Relaxed structures: Ti4Cu2O

In Ti4Cu2O, one Cu atom in 8 (6-fold site) was replaced by Li or Zn. All runs used one cell of 28 atoms, in which the atoms and the lattice relaxed.

Ti4Cu2O (F-43m), relaxed in PBEsol (Quantum ESPRESSO):
{"group": "F-43m", "cell": {"a": 11.321}, "sites": [["Cu", "16e", 0.0854, 0.0854, 0.5854], ["Cu", "16e", 0.1205, 0.1205, 0.3795], ["O", "16e", 0.1244, 0.1244, 0.8756], ["Ti", "16e", 0.1666, 0.1666, 0.1666], ["Ti", "24f", 0, 0, 0.1853], ["Ti", "24g", 0.0698, 0.25, 0.75]]}

Li substituting for Cu (6-fold site) in Ti4Cu2O (F-43m), 1 in 8, relaxed in PBEsol (Quantum ESPRESSO):
{"group": "R3m", "cell": {"a": 8.042, "c": 19.463}, "sites": [["Cu", "3a", 0, 0, 0.5823], ["Cu", "9b", 0.1029, 0.5514, 0.138], ["Cu", "9b", 0.172, 0.344, 0.2062], ["Li", "3a", 0, 0, 0.3869], ["O", "3a", 0, 0, 0.8752], ["O", "9b", 0.1673, 0.3347, 0.7078], ["Ti", "3a", 0, 0, 0.1671], ["Ti", "9b", 0.0897, 0.5448, 0.7283], ["Ti", "9b", 0.0929, 0.5464, 0.4763], ["Ti", "9b", 0.2103, 0.4205, 0.6051], ["Ti", "9b", 0.2149, 0.4298, 0.3552], ["Ti", "9b", 0.2213, 0.1106, 0.2793]]}

Zn substituting for Cu (6-fold site) in Ti4Cu2O (F-43m), 1 in 8, relaxed in PBEsol (Quantum ESPRESSO):
{"group": "R3m", "cell": {"a": 8.017, "c": 19.641}, "sites": [["Cu", "3a", 0, 0, 0.5851], ["Cu", "9b", 0.1026, 0.5513, 0.1394], ["Cu", "9b", 0.1724, 0.3448, 0.2069], ["O", "3a", 0, 0, 0.8756], ["O", "9b", 0.1673, 0.3347, 0.708], ["Ti", "3a", 0, 0, 0.1664], ["Ti", "9b", 0.089, 0.5445, 0.7279], ["Ti", "9b", 0.0938, 0.5469, 0.4765], ["Ti", "9b", 0.2101, 0.4201, 0.6049], ["Ti", "9b", 0.2133, 0.4265, 0.3561], ["Ti", "9b", 0.2219, 0.4438, 0.9437], ["Zn", "3a", 0, 0, 0.3826]]}
